Relaxed structures: GeSi2O6

In GeSi2O6 at 3 GPa, every Ge atom was replaced by Ti, Zr or Hf. Each began in the structure of GeSi2O6, and the atoms and the lattice relaxed at 3 GPa within its symmetry.

TiSi2O6 (C222), at 3 GPa, relaxed in PBEsol:
{"group": "C222", "cell": {"a": 5.105, "b": 9.31, "c": 5.785}, "sites": [["O", "4h", 0, 0.2161, 0.5], ["O", "8l", 0.2026, 0.3895, 0.1789], ["Si", "4k", 0.25, 0.25, 0.3401], ["Ti", "2b", 0, 0.5, 0]]}

ZrSi2O6 (C222), at 3 GPa, relaxed in PBEsol:
{"group": "C222", "cell": {"a": 5.138, "b": 9.77, "c": 5.962}, "sites": [["O", "4h", 0, 0.2245, 0.5], ["O", "8l", 0.2138, 0.3841, 0.1877], ["Si", "4k", 0.25, 0.25, 0.3432], ["Zr", "2b", 0, 0.5, 0]]}

HfSi2O6 (C222), at 3 GPa, relaxed in PBEsol:
{"group": "C222", "cell": {"a": 5.14, "b": 9.701, "c": 5.943}, "sites": [["Hf", "2b", 0, 0.5, 0], ["O", "4h", 0, 0.2243, 0.5], ["O", "8l", 0.214, 0.3849, 0.187], ["Si", "4k", 0.25, 0.25, 0.3429]]}
